Computed properties of CuCdAs (P63mc)

This crystal was modelled from CuZnAs (P63mc) by replacing Zn by Cd.

r2SCAN: meta-GGA DFT (our DFT code), gave the structure
HSE06: hybrid DFT (our DFT code), relaxed for itself
PBEsol: plane-wave DFT (our DFT code), relaxed for itself
PET-MAD-S 1.6: machine-learned potential, relaxed for itself

Computing times, on virtual CPUs of a shared AMD EPYC server
Method | k-points | One run
r2SCAN (our DFT code) | 10×10×5 | 53 s on 1 CPU
PBEsol (our DFT code) | 10×10×5 | 46 s on 1 CPU
LAK (VASP) | 10×10×5 | not given
HSEsol (our DFT code) | 8×8×4 | 67 s on 4 CPUs
HSE06 (our DFT code) | 8×8×4 | 54 s on 6 CPUs
PET-MAD-S 1.6 | n/a | under 1 s on 1 CPU
One run is the wall time to compute the 6-atom cell from scratch, at fixed geometry with those k-points, plus any analysis of its bands, orbitals and charges, which differs between methods.

HSE06 tends to make a metal's bands too wide and its moments too large, so a GGA is often nearer to measurement. The density of states is a broadened average over interpolated bands, and can be 20% or more from the value at the Fermi level itself.

data_CuCdAs
_symmetry_space_group_name_H-M 'P63mc'
_symmetry_Int_Tables_number 186
_cell_length_a 4.226
_cell_length_b 4.226
_cell_length_c 8.063
_cell_angle_alpha 90
_cell_angle_beta 90
_cell_angle_gamma 120
loop_
_atom_site_label
_atom_site_fract_x
_atom_site_fract_y
_atom_site_fract_z
Cu1 0 0 0.4778
Cd1 0.3333 0.6667 0.1385
As1 0.3333 0.6667 0.462

Property | r2SCAN | HSE06 | PBEsol | PET-MAD-S 1.6
Formation energy (eV/atom) | −0.051 | −0.108 | 0.045 | −0.047
Volume per atom (Å³) | 20.78 | 21.05 | 20.34 | 20.99
Bulk modulus (GPa) | n/a | 64 | n/a | n/a
Density of states at E_F (states/eV per atom) | 0.09 | 0.03 | 0.16 | n/a
Shear modulus (GPa) | n/a | 23 | n/a | n/a
Debye temperature from elasticity (K) | n/a | 228 | n/a | n/a
Highest phonon at Γ (cm⁻¹) | 203 | 200 | 205 | 202

It has no band gap in r2SCAN. It has none in HSEsol or HSE06 either.

At 0 K, r2SCAN finds no imaginary vibration at the zone centre, though PBEsol finds a vibration that is very soft or unstable.